Relaxed structures: MgScPtSi

Films of MgScPtSi with (10-10) faces were cut to different thicknesses. Each has the bulk's composition, and bare surfaces. The in-plane lattice was held at the bulk's, and all atoms relaxed.

The (10-10) surface of MgScPtSi (P63mc), 7.5 Å film, relaxed in PBEsol (VASP):
16
Lattice="4.3059 0 0 0 8.6216 0 0 0 19.2151" pbc="T T F"
Mg 0 8.02 6.441
Sc 0 4.844 6.649
Pt 0 2.093 6.898
Si 2.153 6.184 7.592
Si 2.153 2.55 7.709
Pt 0 6.464 8.989
Sc 0 0.781 9.066
Mg 0 3.552 9.242
Mg 2.153 7.862 9.973
Sc 2.153 5.092 10.149
Pt 2.153 2.153 10.226
Si 0 6.86 11.506
Si 0 1.873 11.623
Pt 2.153 6.404 12.317
Sc 2.153 0.533 12.566
Mg 2.153 3.709 12.774
